Crystal record: Mg3La3Pt2Zn (P-62m)

This crystal was built from Mg3La3Pt2Pd (P-62m) by replacing Pd by Zn.

We optimised the atoms and lattice with plane-wave r2SCAN in VASP, keeping the symmetry. For comparison we relaxed it with PBEsol (VASP) and the machine-learned potential PET-OMat-S.

Computing times, on virtual CPUs of a shared Intel Xeon server
Method | k-points | One run
r2SCAN (VASP) | 5×5×8 | 4 min on 6 CPUs
PBEsol (VASP) | 5×5×8 | 3.8 min on 1 CPU
OFR2 (VASP) | 5×5×8 | 12 min on 2 CPUs
SCAN (VASP) | 5×5×8 | 10 min on 2 CPUs
PET-OMat-S | n/a | under 1 s on 1 CPU
One run is the wall time to compute the 9-atom cell from scratch, at fixed geometry with those k-points, plus any analysis of its bands, orbitals and charges, which differs between methods.

The density of states is a broadened average over interpolated bands, and can be 20% or more from the value at the Fermi level itself.

Method | Formation energy (eV/atom) | Volume per atom (Å³) | Bulk modulus (GPa) | Density of states at E_F (states/eV per atom)
r2SCAN | −0.751 | 23.85 | n/a | 0.63
PBEsol | −0.663 | 23.07 | n/a | 0.64
PET-OMat-S | −0.691 | 24.30 | 57 | n/a

It has no band gap in r2SCAN.

At 0 K, PET-OMat-S finds no imaginary vibration in a supercell of 18 atoms.

The crystal is hexagonal (P-62m). Its primitive cell in POSCAR format:
Mg3La3Pt2Zn
1.0
3.8182 -6.6134 0
3.8182 6.6134 0
0 0 4.2507
Mg Zn La Pt
3 1 3 2
Direct
0.7604 0 0.5
0.2396 0.2396 0.5
0 0.7604 0.5
0 0 0
0.4217 0 0
0.5783 0.5783 0
0 0.4217 0
0.3333 0.6667 0.5
0.6667 0.3333 0.5